Relaxed structures: Ta2Cu

In Ta2Cu, every Cu atom was replaced by Li or Mn. Each began in the structure of Ta2Cu, and the atoms and the lattice relaxed within its symmetry.

Ta2Cu (P21/m), relaxed in MS-B86bl (VASP):
{"group": "P2_1/m", "cell": {"a": 2.766, "b": 4.51, "c": 7.597, "beta": 94.34}, "sites": [["Cu", "2e", 0.4373, 0.25, 0.9076], ["Ta", "2e", 0.0045, 0.75, 0.783], ["Ta", "2e", 0.3187, 0.75, 0.422]]}

Ta2Cu (P21/m), relaxed in HISS (our DFT code):
{"group": "P2_1/m", "cell": {"a": 2.767, "b": 4.627, "c": 7.555, "beta": 94.69}, "sites": [["Cu", "2e", 0.428, 0.25, 0.9075], ["Ta", "2e", 0.0086, 0.75, 0.7801], ["Ta", "2e", 0.32, 0.75, 0.4261]]}

Ta2Cu (P21/m), relaxed in LDA (SIESTA):
{"group": "P2_1/m", "cell": {"a": 2.724, "b": 4.403, "c": 7.546, "beta": 94.32}, "sites": [["Cu", "2e", 0.4407, 0.25, 0.9095], ["Ta", "2e", 0.0013, 0.75, 0.7857], ["Ta", "2e", 0.3205, 0.75, 0.4196]]}

Ta2Li (P21/m), relaxed in PBEsol (our DFT code):
{"group": "P2_1/m", "cell": {"a": 2.682, "b": 4.711, "c": 8.259, "beta": 90.09}, "sites": [["Li", "2e", 0.3727, 0.25, 0.0792], ["Ta", "2e", 0.0421, 0.75, 0.2626], ["Ta", "2e", 0.35, 0.75, 0.5847]]}

Ta2Li (P21/m), relaxed in HSE06 (our DFT code):
{"group": "P2_1/m", "cell": {"a": 2.662, "b": 4.746, "c": 8.553, "beta": 91.84}, "sites": [["Li", "2e", 0.4245, 0.25, 0.0799], ["Ta", "2e", 0.0407, 0.75, 0.2647], ["Ta", "2e", 0.3679, 0.75, 0.585]]}

Ta2Li (P21/m), relaxed in LDA (SIESTA):
{"group": "P2_1/m", "cell": {"a": 2.649, "b": 4.671, "c": 8.035, "beta": 91.21}, "sites": [["Li", "2e", 0.3784, 0.25, 0.9181], ["Ta", "2e", 0.0268, 0.75, 0.7427], ["Ta", "2e", 0.3372, 0.75, 0.4167]]}

Ta2Mn (P21/m), unstable to distortion according to a learned potential, relaxed in PBEsol (our DFT code) (doubtful: two programs disagree under PBEsol):
{"group": "P2_1/m", "cell": {"a": 2.803, "b": 4.371, "c": 7.489, "beta": 90.79}, "sites": [["Mn", "2e", 0.3356, 0.25, 0.0845], ["Ta", "2e", 0.0134, 0.75, 0.222], ["Ta", "2e", 0.3394, 0.75, 0.5921]]}

Ta2Mn (P21/m), unstable to distortion according to a learned potential, relaxed in MS-B86bl (VASP):
{"group": "P2_1/m", "cell": {"a": 2.809, "b": 4.365, "c": 7.556, "beta": 90.71}, "sites": [["Mn", "2e", 0.3353, 0.25, 0.0835], ["Ta", "2e", 0.0169, 0.75, 0.2218], ["Ta", "2e", 0.342, 0.75, 0.5919]]}

Ta2Mn (P21/m), unstable to distortion according to a learned potential, relaxed in HISS (our DFT code):
{"group": "P2_1/m", "cell": {"a": 2.879, "b": 4.309, "c": 7.599, "beta": 92.01}, "sites": [["Mn", "2e", 0.3484, 0.25, 0.0894], ["Ta", "2e", 0.0352, 0.75, 0.2174], ["Ta", "2e", 0.3423, 0.75, 0.5941]]}

Ta2Mn (P21/m), unstable to distortion according to a learned potential, relaxed in HSE06 (our DFT code):
{"group": "P2_1/m", "cell": {"a": 2.857, "b": 4.343, "c": 7.566, "beta": 91.23}, "sites": [["Mn", "2e", 0.3396, 0.25, 0.0877], ["Ta", "2e", 0.0271, 0.75, 0.2186], ["Ta", "2e", 0.3451, 0.75, 0.5929]]}

Ta2Mn (P21/m), unstable to distortion according to a learned potential, relaxed in LDA (SIESTA):
{"group": "P2_1/m", "cell": {"a": 2.77, "b": 4.331, "c": 7.423, "beta": 90.69}, "sites": [["Mn", "2e", 0.3342, 0.25, 0.0841], ["Ta", "2e", 0.0107, 0.75, 0.2222], ["Ta", "2e", 0.3394, 0.75, 0.5919]]}

Ta2Li (P21/m), held on the lattice of Ta2Cu, relaxed in r2SCAN (our DFT code):
{"group": "P2_1/m", "cell": {"a": 2.781, "b": 4.565, "c": 7.556, "beta": 94.47}, "sites": [["Li", "2e", 0.3968, 0.25, 0.9148], ["Ta", "2e", 0.0469, 0.75, 0.7575], ["Ta", "2e", 0.3244, 0.75, 0.4173]]}

Ta2Li (P21/m), held on the lattice of Ta2Cu, relaxed in PBEsol (our DFT code):
{"group": "P2_1/m", "cell": {"a": 2.764, "b": 4.489, "c": 7.579, "beta": 94.25}, "sites": [["Li", "2e", 0.4044, 0.25, 0.9161], ["Ta", "2e", 0.0399, 0.75, 0.7578], ["Ta", "2e", 0.3262, 0.75, 0.4168]]}

Ta2Li (P21/m), held on the lattice of Ta2Cu, relaxed in HSE06 (our DFT code):
{"group": "P2_1/m", "cell": {"a": 2.768, "b": 4.628, "c": 7.579, "beta": 94.5}, "sites": [["Li", "2e", 0.3919, 0.25, 0.9141], ["Ta", "2e", 0.0517, 0.75, 0.7557], ["Ta", "2e", 0.3243, 0.75, 0.4186]]}

Ta2Li (P21/m), held on the lattice of Ta2Cu, relaxed in LDA (SIESTA):
{"group": "P2_1/m", "cell": {"a": 2.724, "b": 4.402, "c": 7.546, "beta": 94.33}, "sites": [["Li", "2e", 0.4096, 0.25, 0.9153], ["Ta", "2e", 0.0285, 0.75, 0.7622], ["Ta", "2e", 0.3275, 0.75, 0.4162]]}
